Orthorhombic Y2PdPtAs2 from first principles

This crystal was modelled from YPdAs (Pnma) by replacing 50% of the Pd by Ni in an ordered pattern, then replacing Ni by Pt.

r2SCAN: meta-GGA DFT (VASP), gave the structure
PBEsol: plane-wave DFT (VASP), relaxed for itself
MACE-MPA-0: machine-learned potential, relaxed for itself

Computing times, on virtual CPUs of a shared Intel Xeon server
Method | k-points | One run
r2SCAN (VASP) | 4×7×4 | not given
r2SCAN (GPAW) | 4×7×4 | 22 min on 8 CPUs
PBEsol (VASP) | 4×7×4 | not given
r2SCAN-L (VASP) | 4×7×4 | not given
HSE06 (VASP) | 2×4×3 | not given
MACE-MPA-0 | n/a | under 1 s on 1 CPU
One run is the wall time to compute the 12-atom cell from scratch, at fixed geometry with those k-points, plus any analysis of its bands, orbitals and charges, which differs between methods.

The crystal is orthorhombic (Pmc21). Its primitive cell in extended XYZ format, in Å:
12
Lattice="0 7.5979 0 0 0 4.2912 7.4024 0 0" pbc="T T T"
As 3.081 5.86 1.073
As 4.312 2.001 3.218
As 6.792 5.8 3.218
As 0.621 2.061 1.073
Y 5.528 3.8 1.073
Y 1.869 3.801 3.218
Y 1.832 0.002 3.218
Y 5.575 0.001 1.073
Pd 0.618 5.544 1.073
Pd 3.083 1.745 1.073
Pt 6.797 1.787 3.218
Pt 4.306 5.586 3.218

Property | r2SCAN | PBEsol | MACE-MPA-0
Formation energy (eV/atom) | −1.345 | −1.223 | −1.198
Volume per atom (Å³) | 20.11 | 19.48 | 20.32
Bulk modulus (GPa) | n/a | n/a | 107

It has no band gap in r2SCAN.

At 0 K, MACE-MPA-0 finds no imaginary vibration in a supercell of 24 atoms.